Relaxed structures: Bi2O2S

In Bi2O2S, every Bi atom was replaced by Sc, As, Y or Sb. Each began in the structure of Bi2O2S, and the atoms and the lattice relaxed within its symmetry.

Bi2O2S (C2/c), relaxed in r2SCAN:
{"group": "C2/c", "cell": {"a": 10.18, "b": 6.518, "c": 6.884, "beta": 121.99}, "sites": [["Bi", "8f", 0.1243, 0.2015, 0.657], ["O", "8f", 0.1119, 0.1011, 0.9774], ["S", "4e", 0, 0.433, 0.25]]}

Sc2O2S (C2/c), relaxed in r2SCAN:
{"group": "C2/c", "cell": {"a": 8.746, "b": 6.876, "c": 6.194, "beta": 131.69}, "sites": [["O", "8f", 0.14, 0.1202, 0.0224], ["S", "4e", 0, 0.37, 0.25], ["Sc", "8f", 0.1806, 0.1429, 0.7208]]}

As2O2S (C2/c), relaxed in PBEsol:
{"group": "C2/c", "cell": {"a": 8.336, "b": 8.349, "c": 6.78, "beta": 126.54}, "sites": [["As", "8f", 0.0999, 0.1445, 0.097], ["O", "8f", 0.1517, 0.0499, 0.5301], ["S", "4e", 0, 0.2964, 0.75]]}

As2O2S (C2/c), relaxed in r2SCAN (doubtful: it relaxed to a cell whose proportions differ from the given one's by over 8%):
{"group": "C2/c", "cell": {"a": 8.873, "b": 8.174, "c": 7.028, "beta": 125.57}, "sites": [["As", "8f", 0.0851, 0.1489, 0.0789], ["O", "8f", 0.1389, 0.0505, 0.5241], ["S", "4e", 0, 0.2972, 0.75]]}

Y2O2S (C2/c), relaxed in PBEsol:
{"group": "C2/c", "cell": {"a": 9.22, "b": 7.347, "c": 6.557, "beta": 131.64}, "sites": [["O", "8f", 0.1382, 0.1212, 0.02], ["S", "4e", 0, 0.3735, 0.25], ["Y", "8f", 0.1843, 0.1415, 0.723]]}

Y2O2S (C2/c), relaxed in r2SCAN:
{"group": "C2/c", "cell": {"a": 9.299, "b": 7.403, "c": 6.627, "beta": 131.82}, "sites": [["O", "8f", 0.1381, 0.1215, 0.02], ["S", "4e", 0, 0.372, 0.25], ["Y", "8f", 0.1853, 0.14, 0.7252]]}

Sb2O2S (C2/c), unstable to distortion according to a learned potential, relaxed in r2SCAN:
{"group": "C2/c", "cell": {"a": 10.724, "b": 6.004, "c": 6.652, "beta": 111.95}, "sites": [["O", "8f", 0.087, 0.1046, 0.9465], ["S", "4e", 0, 0.4277, 0.25], ["Sb", "8f", 0.105, 0.2001, 0.6204]]}

Y2O2S (C2/c), held on the lattice of Bi2O2S, relaxed in PBEsol:
{"group": "C2/c", "cell": {"a": 9.87, "b": 6.564, "c": 6.807, "beta": 122.56}, "sites": [["O", "8f", 0.1306, 0.1057, 0.0013], ["S", "4e", 0, 0.4181, 0.25], ["Y", "8f", 0.1387, 0.1889, 0.685]]}

Y2O2S (C2/c), held on the lattice of Bi2O2S, relaxed in r2SCAN:
{"group": "C2/c", "cell": {"a": 10.183, "b": 6.517, "c": 6.884, "beta": 121.96}, "sites": [["O", "8f", 0.1277, 0.1011, 0.996], ["S", "4e", 0, 0.4208, 0.25], ["Y", "8f", 0.1296, 0.1914, 0.6772]]}
